Relaxed structures: MnFePt

Films of MnFePt with (11-20) faces were cut to different thicknesses. Each has the bulk's composition, and bare surfaces. The in-plane lattice was held at the bulk's, and all atoms relaxed.

The (11-20) surface of MnFePt (P3m1), 3.9 Å film, relaxed in LDA (Quantum ESPRESSO) (doubtful):
9
Lattice="6.1722 0 0 0 4.4394 0 0 0 15.5708" pbc="T T F"
Pt 6.142 2.217 6.443
Mn 3.986 0.68 6.747
Fe 2.202 3.754 6.707
Fe 2.154 1.426 7.785
Mn 4.028 3.03 7.785
Pt 0.019 4.438 7.785
Mn 3.986 0.68 8.824
Fe 2.202 3.754 8.864
Pt 6.142 2.217 9.128

The (11-20) surface of MnFePt (P3m1), 5.1 Å film, relaxed in LDA (Quantum ESPRESSO) (doubtful):
12
Lattice="6.1722 0 0 0 4.4394 0 0 0 16.8562" pbc="T T F"
Pt 6.113 2.197 6.426
Mn 3.982 0.676 6.906
Fe 2.216 3.755 6.875
Fe 2.136 1.545 7.662
Pt 0.025 4.427 7.673
Mn 4.045 2.938 7.75
Mn 4.045 0.719 9.106
Pt 0.025 2.207 9.183
Fe 2.136 3.765 9.194
Fe 2.216 1.535 9.981
Mn 3.982 2.896 9.95
Pt 6.113 4.417 10.431

The (11-20) surface of MnFePt (P3m1), 6.4 Å film, relaxed in LDA (Quantum ESPRESSO) (doubtful):
15
Lattice="6.1722 0 0 0 4.4394 0 0 0 18.1415" pbc="T T F"
Pt 6.071 2.227 6.415
Mn 3.989 0.661 6.792
Fe 2.196 3.717 6.796
Pt 0.021 0.013 7.667
Fe 2.212 1.414 7.787
Mn 4.006 3.043 7.816
Mn 3.978 0.743 9.071
Pt 0.034 2.239 9.071
Fe 2.198 3.726 9.071
Mn 4.006 3.043 10.325
Fe 2.212 1.414 10.354
Pt 0.021 0.013 10.475
Mn 3.989 0.661 11.349
Fe 2.196 3.717 11.346
Pt 6.071 2.227 11.726
